Relaxed structures: HfMoN2

In HfMoN2, one N atom in 18 was replaced by B, C or O. All runs used one cell of 36 atoms, in which the atoms and the lattice relaxed.

B substituting for N in HfMoN2 (P-6m2), 1 in 18, relaxed in PBEsol (VASP):
{"group": "R3m", "cell": {"a": 8.799, "c": 17.374}, "sites": [["B", "3a", 0, 0, 0.52], ["Hf", "9b", 0.1091, 0.5545, 0.2788], ["Hf", "9b", 0.111, 0.2219, 0.2776], ["Hf", "9b", 0.1111, 0.5555, 0.611], ["Mo", "9b", 0.109, 0.5545, 0.1106], ["Mo", "9b", 0.1108, 0.5554, 0.4445], ["Mo", "9b", 0.111, 0.222, 0.1112], ["N", "3a", 0, 0, 0.0344], ["N", "3a", 0, 0, 0.1877], ["N", "3a", 0, 0, 0.3676], ["N", "3a", 0, 0, 0.7021], ["N", "3a", 0, 0, 0.8545], ["N", "18c", 0.0004, 0.3346, 0.5211], ["N", "18c", 0.0008, 0.3319, 0.0344]]}

C substituting for N in HfMoN2 (P-6m2), 1 in 18, relaxed in PBEsol (VASP):
{"group": "R3m", "cell": {"a": 8.787, "c": 17.33}, "sites": [["C", "3a", 0, 0, 0.8535], ["Hf", "9b", 0.1107, 0.5553, 0.6113], ["Hf", "9b", 0.111, 0.5555, 0.9444], ["Hf", "9b", 0.1111, 0.2222, 0.6111], ["Mo", "9b", 0.1109, 0.2217, 0.4445], ["Mo", "9b", 0.111, 0.2219, 0.7778], ["Mo", "9b", 0.1111, 0.2222, 0.1111], ["N", "3a", 0, 0, 0.0346], ["N", "3a", 0, 0, 0.188], ["N", "3a", 0, 0, 0.3675], ["N", "3a", 0, 0, 0.5214], ["N", "3a", 0, 0, 0.7008], ["N", "18c", 0.0005, 0.3344, 0.0342], ["N", "18c", 0.0006, 0.3333, 0.1881]]}

O substituting for N in HfMoN2 (P-6m2), 1 in 18, relaxed in PBEsol (VASP):
{"group": "R3m", "cell": {"a": 8.795, "c": 17.298}, "sites": [["Hf", "9b", 0.1099, 0.555, 0.6116], ["Hf", "9b", 0.111, 0.222, 0.2774], ["Hf", "9b", 0.1111, 0.2221, 0.6106], ["Mo", "9b", 0.1072, 0.5536, 0.4432], ["Mo", "9b", 0.1088, 0.5544, 0.1106], ["Mo", "9b", 0.1106, 0.5553, 0.7776], ["N", "3a", 0, 0, 0.0335], ["N", "3a", 0, 0, 0.1885], ["N", "3a", 0, 0, 0.367], ["N", "3a", 0, 0, 0.5216], ["N", "3a", 0, 0, 0.7011], ["N", "18c", 0.0002, 0.3345, 0.5221], ["N", "18c", 0.0004, 0.3345, 0.6999], ["O", "3a", 0, 0, 0.8639]]}
